Relaxed structures: BaNiS2

The amount of Fe in BaNiS2 was varied, by putting it in place of one Ni atom in cells of 32 and 16 atoms. In each cell the atoms and the lattice relaxed.

BaNiS2 (P4/nmm), relaxed in PBEsol (Quantum ESPRESSO):
{"group": "P4/nmm", "origin": 2, "cell": {"a": 4.344, "c": 8.782}, "sites": [["Ba", "2c", 0.25, 0.25, 0.1997], ["Ni", "2c", 0.25, 0.25, 0.5866], ["S", "2b", 0.25, 0.75, 0.5], ["S", "2c", 0.25, 0.25, 0.8446]]}

Fe substituting for Ni in BaNiS2 (P4/nmm), 12.5% Fe, spin-polarized, relaxed in PBEsol (Quantum ESPRESSO):
{"group": "I4mm", "cell": {"a": 8.703, "c": 17.565}, "sites": [["Ba", "2a", 0, 0, 0.4013], ["Ba", "2a", 0, 0, 0.8987], ["Ba", "4b", 0, 0.5, 0.3996], ["Ba", "8c", 0.2476, 0.2476, 0.5998], ["Fe", "2a", 0, 0, 0.2067], ["Ni", "2a", 0, 0, 0.7071], ["Ni", "4b", 0, 0.5, 0.2056], ["Ni", "8c", 0.2483, 0.2483, 0.7935], ["S", "2a", 0, 0, 0.08], ["S", "2a", 0, 0, 0.5776], ["S", "4b", 0, 0.5, 0.0771], ["S", "8c", 0.2498, 0.2498, 0.9226], ["S", "8d", 0, 0.248, 0.2507], ["S", "8d", 0, 0.2502, 0.7494]]}

Fe substituting for Ni in BaNiS2 (P4/nmm), 25% Fe, spin-polarized, relaxed in PBEsol (Quantum ESPRESSO) (doubtful):
16
Lattice="-4.3604 4.3604 0 -4.3604 -4.3604 0 4.3604 0 8.7868" pbc="T T T"
S -6.541 0 1.387
S -2.18 0 1.356
Ba -4.36 -2.18 1.759
Ba -4.36 2.18 1.759
Fe -6.541 0 3.617
Ni -2.18 0 3.606
S -2.18 -2.193 4.395
S -4.374 0 4.395
S 0.013 0 4.395
S -2.18 2.193 4.395
Ni 0 -2.18 5.162
Ni 0 2.18 5.162
Ba -2.18 0 6.989
Ba 2.18 0 7.053
S 0 -2.18 7.433
S 0 2.18 7.433
